Trigonal Fe8PtNi from first principles

This crystal was derived from Fe8CoNi (P3m1; itself made from Fe by substitution) by replacing Co by Pt.

How was it computed?
The geometry is from r2SCAN (VASP, 500 eV cutoff) under symmetry constraints. Values from PBEsol (VASP) and the machine-learned potential PET-OMat-S follow a separate relaxation.

Computing times, on virtual CPUs of a shared Intel Xeon server
Method | k-points | One run
r2SCAN (VASP) | 16×16×2 | not given
r2SCAN (GPAW) | 16×16×2 | 45 min on 8 CPUs
PBEsol (VASP) | 16×16×2 | not given
rMS-RPBEl (VASP) | 16×16×2 | not given
PET-OMat-S | n/a | under 1 s on 1 CPU
One run is the wall time to compute the 10-atom cell from scratch, at fixed geometry with those k-points, plus any analysis of its bands, orbitals and charges, which differs between methods.

r2SCAN tends to overstate a metal's moments. The density of states is a broadened average over interpolated bands, and can be 20% or more from the value at the Fermi level itself. The spins were started parallel, and another order may lie lower.

Where are the atoms?
data_Fe8PtNi
_symmetry_space_group_name_H-M 'P3m1'
_symmetry_Int_Tables_number 156
_cell_length_a 2.585
_cell_length_b 2.585
_cell_length_c 21.618
_cell_angle_alpha 90
_cell_angle_beta 90
_cell_angle_gamma 120
loop_
_atom_site_label
_atom_site_fract_x
_atom_site_fract_y
_atom_site_fract_z
Fe1 0.3333 0.6667 0.0506
Fe2 0.6667 0.3333 0.1506
Fe3 0.3333 0.6667 0.2507
Fe4 0.6667 0.3333 0.3511
Fe5 0.3333 0.6667 0.4515
Fe6 0.6667 0.3333 0.5518
Fe7 0.3333 0.6667 0.6518
Fe8 0.6667 0.3333 0.7514
Pt1 0.6667 0.3333 0.9473
Ni1 0.3333 0.6667 0.8432

What does the calculation predict?
Property | r2SCAN | PBEsol | PET-OMat-S
Formation energy (eV/atom) | 0.100 | 0.180 | 0.065
Spin moment per atom (μB) | 2.38 | 2.15 | n/a
Volume per atom (Å³) | 12.51 | 11.90 | 11.57
Bulk modulus (GPa) | n/a | n/a | 157
Density of states at E_F (states/eV per atom) | 1.04 | 1.22 | n/a

It has no band gap in r2SCAN, and the states at the Fermi level are mainly Fe d.

What is known of its stability?
At 0 K, PET-OMat-S finds no imaginary vibration at the zone centre. In r2SCAN it is unstable against its elements.